Computed properties of YScZnIn (P-43m)

This crystal was modelled from YScZnIn (F-43m) by rearranging the Sc and Y atoms into a pattern of space group P-43m.

Method
We optimised the atoms and lattice with plane-wave r2SCAN in our DFT code, keeping the symmetry. We then ran the hybrid HSE06 (our DFT code) on the result. For comparison we relaxed it with PBEsol (our DFT code) and the machine-learned potential PET-MAD-S 1.6.

Computing times, on virtual CPUs of a shared AMD EPYC server
Method | k-points | One run
r2SCAN (our DFT code) | 4×4×4 | 54 s on 1 CPU
r2SCAN (VASP) | 4×4×4 | not given
PBEsol (our DFT code) | 4×4×4 | 34 s on 1 CPU
r2SCAN+SOC (our DFT code) | 4×4×4 | 6.8 min on 8 CPUs
HSE06 (our DFT code) | 4×4×4 | 2.1 min on 6 CPUs
PET-MAD-S 1.6 | n/a | under 1 s on 1 CPU
One run is the wall time to compute the 16-atom cell from scratch, at fixed geometry with those k-points, plus any analysis of its bands, orbitals and charges, which differs between methods.

HSE06 tends to make a metal's bands too wide and its moments too large, so a GGA is often nearer to measurement. The density of states is a broadened average over interpolated bands, and can be 20% or more from the value at the Fermi level itself. The k-mesh alone can make changes of about 3% in the density of states, so its trend here is hardly resolved.

Structure
data_YScZnIn
_symmetry_space_group_name_H-M 'P-43m'
_symmetry_Int_Tables_number 215
_cell_length_a 7.117
_cell_length_b 7.117
_cell_length_c 7.117
_cell_angle_alpha 90
_cell_angle_beta 90
_cell_angle_gamma 90
loop_
_atom_site_label
_atom_site_fract_x
_atom_site_fract_y
_atom_site_fract_z
Sc1 0 0.5 0.5
Y1 0 0 0
Zn1 0.2628 0.2628 0.2628
Y2 0 0 0.5
Sc2 0.5 0.5 0.5
In1 0.2613 0.2613 0.7387

Stability
At 0 K, PBEsol finds no imaginary vibration at the zone centre. In r2SCAN another ordering, of space group P4/nmm, lies 3 meV/atom lower.

Properties
Property | r2SCAN | HSE06 | PBEsol | PET-MAD-S 1.6
Formation energy (eV/atom) | −0.491 | n/a | −0.442 | −0.496
Volume per atom (Å³) | 22.53 | n/a | 21.81 | 22.52
Bulk modulus (GPa) | n/a | n/a | 71 | 65
Density of states within 0.4 eV of E_F (states/eV per atom) | 0.61 | 0.48 | 0.68 | n/a
Shear modulus (GPa) | n/a | n/a | 40 | 29
Debye temperature from elasticity (K) | n/a | n/a | 305 | 265

It has no band gap in r2SCAN, and the states at the Fermi level are mainly Sc d and Y d. It has none in HSE06 either.